Relaxed structures: NbVSb4

In NbVSb4, one Nb atom in 6 was replaced by Ti or W. All runs used one cell of 36 atoms, in which the atoms and the lattice relaxed.

NbVSb4 (Cm), relaxed in HISS:
{"group": "Cm", "cell": {"a": 10.029, "b": 3.618, "c": 8.133, "beta": 120.69}, "sites": [["Nb", "2a", 0.0004, 0, 0.0004], ["Sb", "2a", 0.0085, 0, 0.3619], ["Sb", "2a", 0.2045, 0.5, 0.2803], ["Sb", "2a", 0.2508, 0, 0.9142], ["Sb", "2a", 0.4406, 0, 0.695], ["V", "2a", 0.1985, 0.5, 0.6213]]}

Ti substituting for Nb in NbVSb4 (Cm), 1 in 6, relaxed in r2SCAN:
36
Lattice="0.9102 5.4666 7.0985 0.9102 -5.4666 7.0985 10.1508 0 -0.0241" pbc="T T T"
Nb 0 0 -0.001
Sb 7.251 0 0.597
Sb 4.406 0 2.154
V 6.554 -1.815 2.674
V 1.486 0 2.68
V 6.554 1.815 2.674
Sb 2.341 -1.829 4.537
Sb 7.417 0 4.538
Sb 2.341 1.829 4.537
Sb 10.153 -3.64 5.085
Sb 5.092 -1.797 5.105
Sb 10.175 0 5.078
Sb 5.092 1.797 5.105
Sb 10.153 3.64 5.085
Nb 5.988 -3.653 7.085
Nb 0.912 -1.823 7.098
Ti 5.98 0 7.077
Nb 0.912 1.823 7.098
Nb 5.988 3.653 7.085
Sb 3.083 -3.644 7.704
Sb 8.151 -1.823 7.694
Sb 3.09 0 7.706
Sb 8.151 1.823 7.694
Sb 3.083 3.644 7.704
Sb 10.382 -3.643 9.23
Sb 5.322 -1.824 9.236
Sb 10.386 0 9.228
Sb 5.322 1.824 9.236
Sb 10.382 3.643 9.23
V 2.383 -1.821 9.781
V 7.449 0 9.754
V 2.383 1.821 9.781
Sb 8.306 -1.821 11.625
Sb 3.234 0 11.637
Sb 8.306 1.821 11.625
Sb 5.988 0 12.19

Ti substituting for Nb in NbVSb4 (Cm), 1 in 6, relaxed in PBEsol:
36
Lattice="0.9216 5.3734 7.0318 0.9216 -5.3734 7.0318 10.1006 0 -0.0011" pbc="T T T"
Nb 0 0 0.004
Sb 7.227 0 0.581
Sb 4.38 0 2.17
V 1.484 0 2.65
V 6.528 -1.784 2.656
V 6.528 1.784 2.656
Sb 2.344 -1.799 4.5
Sb 7.395 0 4.515
Sb 2.344 1.799 4.5
Sb 10.109 -3.578 5.058
Sb 5.073 -1.765 5.07
Sb 10.131 0 5.051
Sb 5.073 1.765 5.07
Sb 10.109 3.578 5.058
Nb 5.974 -3.593 7.035
Nb 0.923 -1.792 7.037
Ti 5.969 0 7.032
Nb 0.923 1.792 7.037
Nb 5.974 3.593 7.035
Sb 3.095 -3.582 7.61
Sb 8.136 -1.79 7.609
Sb 3.103 0 7.61
Sb 8.136 1.79 7.609
Sb 3.095 3.582 7.61
Sb 10.343 -3.582 9.191
Sb 5.307 -1.792 9.184
Sb 10.346 0 9.189
Sb 5.307 1.792 9.184
Sb 10.343 3.582 9.191
V 2.392 -1.791 9.683
V 7.435 0 9.67
V 2.392 1.791 9.683
Sb 8.296 -1.789 11.533
Sb 3.249 0 11.532
Sb 8.296 1.789 11.533
Sb 5.979 0 12.084

Ti substituting for Nb in NbVSb4 (Cm), 1 in 6, relaxed in HSE06:
36
Lattice="0.9015 5.4171 7.0269 0.9015 -5.4171 7.0269 10.0823 0 -0.0276" pbc="T T T"
Nb 10.081 0 -0.027
Sb 7.207 0 0.579
Sb 4.375 0 2.148
V 6.51 -1.799 2.641
V 6.51 1.799 2.641
V 1.476 0 2.651
Sb 2.326 -1.813 4.485
Sb 7.37 0 4.483
Sb 2.326 1.813 4.485
Sb 10.075 -3.608 5.031
Sb 10.096 0 5.024
Sb 10.075 3.608 5.031
Sb 5.047 -1.78 5.053
Sb 5.047 1.78 5.053
Nb 5.945 -3.62 7.015
Nb 0.902 -1.806 7.029
Ti 5.935 0 7
Nb 0.902 1.806 7.029
Nb 5.945 3.62 7.015
Sb 3.064 -3.612 7.615
Sb 8.098 -1.806 7.604
Sb 3.072 0 7.618
Sb 8.098 1.806 7.604
Sb 3.064 3.612 7.615
Sb 10.312 0 9.149
Sb 10.308 -3.611 9.15
Sb 5.282 -1.807 9.159
Sb 5.282 1.807 9.159
Sb 10.308 3.611 9.15
V 7.395 0 9.648
V 2.365 -1.804 9.679
V 2.365 1.804 9.679
Sb 8.248 -1.804 11.499
Sb 3.211 0 11.514
Sb 8.248 1.804 11.499
Sb 5.935 0 12.064

Ti substituting for Nb in NbVSb4 (Cm), 1 in 6, relaxed in HISS:
36
Lattice="0.8864 5.4173 6.9942 0.8864 -5.4173 6.9942 10.0301 0 -0.0423" pbc="T T T"
Nb 10.029 0 -0.043
Sb 7.169 0 0.576
Sb 4.355 0 2.128
V 6.473 -1.801 2.618
V 1.466 0 2.639
V 6.473 1.801 2.618
Sb 7.321 0 4.445
Sb 2.303 -1.814 4.454
Sb 2.303 1.814 4.454
Sb 10.013 -3.608 4.997
Sb 5.011 -1.779 5.024
Sb 10.033 0 4.989
Sb 5.011 1.779 5.024
Sb 10.013 3.608 4.997
Nb 5.903 -3.619 6.974
Nb 0.887 -1.806 6.995
Ti 5.89 0 6.951
Nb 0.887 1.806 6.995
Nb 5.903 3.619 6.974
Sb 3.036 -3.613 7.586
Sb 8.044 -1.804 7.57
Sb 3.045 0 7.589
Sb 8.044 1.804 7.57
Sb 3.036 3.613 7.586
Sb 10.247 -3.61 9.09
Sb 5.248 -1.804 9.106
Sb 10.252 0 9.09
Sb 5.248 1.804 9.106
Sb 10.247 3.61 9.09
V 2.343 -1.802 9.634
V 7.344 0 9.596
V 2.343 1.802 9.634
Sb 8.184 -1.804 11.43
Sb 8.184 1.804 11.43
Sb 3.174 0 11.451
Sb 5.885 0 12.002

W substituting for Nb in NbVSb4 (Cm), 1 in 6, relaxed in r2SCAN:
36
Lattice="0.9173 5.4702 7.0701 0.9173 -5.4702 7.0701 10.1454 0 -0.0133" pbc="T T T"
Sb 7.238 0 0.599
Sb 4.398 0 2.135
V 6.55 -1.828 2.679
V 1.47 0 2.676
V 6.55 1.828 2.679
Sb 2.337 -1.82 4.52
Sb 7.399 0 4.534
Sb 2.337 1.82 4.52
Sb 10.166 -3.649 5.069
Sb 5.091 -1.816 5.107
Sb 10.157 0 5.073
Sb 5.091 1.816 5.107
Sb 10.166 3.649 5.069
Nb 5.988 -3.637 7.065
Nb 0.916 -1.817 7.058
W 5.986 0 7.055
Nb 0.916 1.817 7.058
Nb 5.988 3.637 7.065
Sb 3.084 -3.647 7.673
Sb 8.141 -1.8 7.653
Sb 3.103 0 7.672
Sb 8.141 1.8 7.653
Sb 3.084 3.647 7.673
Sb 10.389 -3.642 9.2
Sb 5.321 -1.795 9.193
Sb 10.405 0 9.207
Sb 5.321 1.795 9.193
Sb 10.389 3.642 9.2
V 2.412 -1.816 9.745
V 7.469 0 9.74
V 2.412 1.816 9.745
Sb 8.332 -1.823 11.589
Sb 3.263 0 11.599
Sb 8.332 1.823 11.589
Sb 6.011 0 12.162
Nb 11.977 0 14.118

W substituting for Nb in NbVSb4 (Cm), 1 in 6, relaxed in PBEsol:
36
Lattice="0.9264 5.3773 7.0054 0.9264 -5.3773 7.0054 10.1 0 0.0058" pbc="T T T"
Sb 7.217 0 0.582
Sb 4.373 0 2.149
V 1.467 0 2.645
V 6.523 -1.796 2.656
V 6.523 1.796 2.656
Sb 2.34 -1.788 4.484
Sb 7.382 0 4.503
Sb 2.34 1.788 4.484
Sb 10.124 -3.586 5.04
Sb 10.116 0 5.044
Sb 10.124 3.586 5.04
Sb 5.072 -1.786 5.064
Sb 5.072 1.786 5.064
Nb 5.975 -3.576 7.014
Nb 0.927 -1.786 7.001
W 5.975 0 7.007
Nb 0.927 1.786 7.001
Nb 5.975 3.576 7.014
Sb 3.095 -3.586 7.582
Sb 8.131 -1.774 7.575
Sb 3.111 0 7.583
Sb 8.131 1.774 7.575
Sb 3.095 3.586 7.582
Sb 5.306 -1.769 9.145
Sb 5.306 1.769 9.145
Sb 10.351 -3.58 9.16
Sb 10.366 0 9.167
Sb 10.351 3.58 9.16
V 2.416 -1.787 9.65
V 2.416 1.787 9.65
V 7.452 0 9.654
Sb 8.321 -1.792 11.497
Sb 3.273 0 11.498
Sb 8.321 1.792 11.497
Sb 5.999 0 12.057
Nb 11.951 0 14.015

W substituting for Nb in NbVSb4 (Cm), 1 in 6, relaxed in HSE06:
36
Lattice="0.9144 5.4196 7.0034 0.9144 -5.4196 7.0034 10.0746 0 -0.008" pbc="T T T"
Sb 7.191 0 0.585
Sb 4.367 0 2.132
V 6.508 -1.81 2.655
V 1.466 0 2.652
V 6.508 1.81 2.655
Sb 2.326 -1.803 4.471
Sb 7.352 0 4.486
Sb 2.326 1.803 4.471
Sb 10.092 -3.615 5.028
Sb 10.082 0 5.031
Sb 10.092 3.615 5.028
Sb 5.051 -1.802 5.057
Sb 5.051 1.802 5.057
Nb 5.948 -3.602 7.002
Nb 10.984 -1.799 6.983
W 5.944 0 6.992
Nb 10.984 1.799 6.983
Nb 5.948 3.602 7.002
Sb 3.07 -3.613 7.592
Sb 8.093 -1.782 7.575
Sb 3.087 0 7.591
Sb 8.093 1.782 7.575
Sb 3.07 3.613 7.592
Sb 10.319 -3.608 9.134
Sb 5.286 -1.778 9.127
Sb 10.335 0 9.141
Sb 5.286 1.778 9.127
Sb 10.319 3.608 9.134
V 2.403 -1.799 9.654
V 7.427 0 9.655
V 2.403 1.799 9.654
Sb 8.284 -1.807 11.476
Sb 3.248 0 11.484
Sb 8.284 1.807 11.476
Sb 5.97 0 12.05
Nb 11.898 0 13.991

W substituting for Nb in NbVSb4 (Cm), 1 in 6, relaxed in HISS:
36
Lattice="0.8992 5.421 6.9682 0.8992 -5.421 6.9682 10.0175 0 -0.0224" pbc="T T T"
Sb 7.148 0 0.581
Sb 4.345 0 2.112
V 6.47 -1.81 2.635
V 1.456 0 2.638
V 6.47 1.81 2.635
Sb 2.302 -1.804 4.439
Sb 2.302 1.804 4.439
Sb 7.298 0 4.451
Sb 10.026 -3.616 4.989
Sb 5.015 -1.802 5.026
Sb 10.016 0 4.992
Sb 5.015 1.802 5.026
Sb 10.026 3.616 4.989
Nb 10.912 -1.8 6.934
Nb 10.912 1.8 6.934
Nb 5.905 -3.603 6.959
W 5.9 0 6.951
Nb 5.905 3.603 6.959
Sb 8.035 -1.782 7.535
Sb 8.035 1.782 7.535
Sb 3.042 -3.614 7.559
Sb 3.059 0 7.558
Sb 3.042 3.614 7.559
Sb 10.252 -3.61 9.073
Sb 5.248 -1.78 9.071
Sb 10.267 0 9.079
Sb 5.248 1.78 9.071
Sb 10.252 3.61 9.073
V 2.377 -1.8 9.604
V 7.372 0 9.597
V 2.377 1.8 9.604
Sb 8.216 -1.806 11.402
Sb 3.208 0 11.417
Sb 8.216 1.806 11.402
Sb 5.917 0 11.982
Nb 11.81 0 13.906
